Relaxed structures: NaCaLaF6

In NaCaLaF6, every F atom was replaced by H, Cl or Br. Each began in the structure of NaCaLaF6, and the atoms and the lattice relaxed within its symmetry.

NaCaLaF6 (P3), relaxed in WC (GPAW):
{"group": "P3", "cell": {"a": 6.047, "c": 3.722}, "sites": [["Ca", "1b", "1/3", "2/3", 0.2525], ["F", "3d", 0.086, 0.6994, 0.748], ["F", "3d", 0.3897, 0.0799, 0.2393], ["La", "1c", "2/3", "1/3", 0.7365], ["Na", "1a", 0, 0, 0.0133]]}

NaCaLaF6 (P3), relaxed in HISS (our DFT code):
{"group": "P3", "cell": {"a": 6.075, "c": 3.76}, "sites": [["Ca", "1b", "1/3", "2/3", 0.2525], ["F", "3d", 0.0852, 0.6998, 0.7487], ["F", "3d", 0.3914, 0.0804, 0.2376], ["La", "1c", "2/3", "1/3", 0.7353], ["Na", "1a", 0, 0, 0.0172]]}

NaCaLaF6 (P3), relaxed in vdW-DF (SIESTA):
{"group": "P3", "cell": {"a": 6.183, "c": 3.827}, "sites": [["Ca", "1b", "1/3", "2/3", 0.2519], ["F", "3d", 0.0841, 0.701, 0.747], ["F", "3d", 0.39, 0.0804, 0.239], ["La", "1c", "2/3", "1/3", 0.736], ["Na", "1a", 0, 0, 0.0181]]}

NaCaLaH6 (P3), relaxed in PBEsol (our DFT code):
{"group": "P3", "cell": {"a": 5.833, "c": 3.735}, "sites": [["Ca", "1b", "1/3", "2/3", 0.2196], ["H", "3d", 0.0962, 0.727, 0.7195], ["H", "3d", 0.4236, 0.089, 0.2187], ["La", "1c", "2/3", "1/3", 0.7187], ["Na", "1a", 0, 0, 0.2111]]}

NaCaLaH6 (P3), relaxed in WC (GPAW):
{"group": "P3", "cell": {"a": 5.848, "c": 3.732}, "sites": [["Ca", "1b", "1/3", "2/3", 0.2191], ["H", "3d", 0.0948, 0.7248, 0.719], ["H", "3d", 0.423, 0.0885, 0.2185], ["La", "1c", "2/3", "1/3", 0.7185], ["Na", "1a", 0, 0, 0.2137]]}

NaCaLaH6 (P3), relaxed in HSE06 (our DFT code):
{"group": "P3", "cell": {"a": 5.937, "c": 3.743}, "sites": [["Ca", "1b", "1/3", "2/3", 0.2207], ["H", "3d", 0.0888, 0.7172, 0.7206], ["H", "3d", 0.4191, 0.0875, 0.2192], ["La", "1c", "2/3", "1/3", 0.7192], ["Na", "1a", 0, 0, 0.2049]]}

NaCaLaH6 (P3), relaxed in HISS (our DFT code):
{"group": "P3", "cell": {"a": 5.941, "c": 3.737}, "sites": [["Ca", "1b", "1/3", "2/3", 0.2212], ["H", "3d", 0.0879, 0.7161, 0.7211], ["H", "3d", 0.4182, 0.0867, 0.2194], ["La", "1c", "2/3", "1/3", 0.7194], ["Na", "1a", 0, 0, 0.202]]}

NaCaLaH6 (P3), relaxed in vdW-DF (SIESTA):
{"group": "P3", "cell": {"a": 6.029, "c": 3.784}, "sites": [["Ca", "1b", "1/3", "2/3", 0.2253], ["H", "3d", 0.0873, 0.7156, 0.7251], ["H", "3d", 0.4159, 0.0844, 0.2211], ["La", "1c", "2/3", "1/3", 0.721], ["Na", "1a", 0, 0, 0.1792]]}

NaCaLaCl6 (P3), relaxed in PBEsol (our DFT code):
{"group": "P3", "cell": {"a": 7.434, "c": 4.309}, "sites": [["Ca", "1b", "1/3", "2/3", 0.2464], ["Cl", "3d", 0.0835, 0.6943, 0.7481], ["Cl", "3d", 0.385, 0.0856, 0.2487], ["La", "1c", "2/3", "1/3", 0.7491], ["Na", "1a", 0, 0, 0.9782]]}

NaCaLaCl6 (P3), relaxed in WC (GPAW):
{"group": "P3", "cell": {"a": 7.443, "c": 4.311}, "sites": [["Ca", "1b", "1/3", "2/3", 0.2467], ["Cl", "3d", 0.0835, 0.694, 0.7482], ["Cl", "3d", 0.385, 0.0857, 0.2488], ["La", "1c", "2/3", "1/3", 0.7491], ["Na", "1a", 0, 0, 0.9773]]}

NaCaLaCl6 (P3), relaxed in HSE06 (our DFT code):
{"group": "P3", "cell": {"a": 7.521, "c": 4.391}, "sites": [["Ca", "1b", "1/3", "2/3", 0.2458], ["Cl", "3d", 0.0817, 0.6942, 0.7482], ["Cl", "3d", 0.3869, 0.086, 0.2468], ["La", "1c", "2/3", "1/3", 0.7476], ["Na", "1a", 0, 0, 0.9857]]}

NaCaLaCl6 (P3), relaxed in HISS (our DFT code):
{"group": "P3", "cell": {"a": 7.489, "c": 4.382}, "sites": [["Ca", "1b", "1/3", "2/3", 0.2459], ["Cl", "3d", 0.0823, 0.695, 0.7479], ["Cl", "3d", 0.3865, 0.0857, 0.2466], ["La", "1c", "2/3", "1/3", 0.7472], ["Na", "1a", 0, 0, 0.9872]]}

NaCaLaCl6 (P3), relaxed in vdW-DF (SIESTA):
{"group": "P3", "cell": {"a": 7.606, "c": 4.474}, "sites": [["Ca", "1b", "1/3", "2/3", 0.2413], ["Cl", "3d", 0.0826, 0.6976, 0.7464], ["Cl", "3d", 0.3833, 0.0842, 0.2483], ["La", "1c", "2/3", "1/3", 0.7499], ["Na", "1a", 0, 0, 0.9886]]}

NaCaLaBr6 (P3), relaxed in WC (GPAW):
{"group": "P3", "cell": {"a": 7.943, "c": 4.487}, "sites": [["Br", "3d", 0.0839, 0.6937, 0.7489], ["Br", "3d", 0.3841, 0.0874, 0.2511], ["Ca", "1b", "1/3", "2/3", 0.2461], ["La", "1c", "2/3", "1/3", 0.752], ["Na", "1a", 0, 0, 0.9659]]}

NaCaLaBr6 (P3), relaxed in HISS (our DFT code):
{"group": "P3", "cell": {"a": 7.996, "c": 4.573}, "sites": [["Br", "3d", 0.0827, 0.6946, 0.7483], ["Br", "3d", 0.3861, 0.0878, 0.2486], ["Ca", "1b", "1/3", "2/3", 0.2449], ["La", "1c", "2/3", "1/3", 0.75], ["Na", "1a", 0, 0, 0.9782]]}

NaCaLaBr6 (P3), relaxed in vdW-DF (SIESTA):
{"group": "P3", "cell": {"a": 8.109, "c": 4.679}, "sites": [["Br", "3d", 0.0834, 0.6974, 0.7468], ["Br", "3d", 0.3827, 0.0859, 0.2506], ["Ca", "1b", "1/3", "2/3", 0.2395], ["La", "1c", "2/3", "1/3", 0.7536], ["Na", "1a", 0, 0, 0.9788]]}
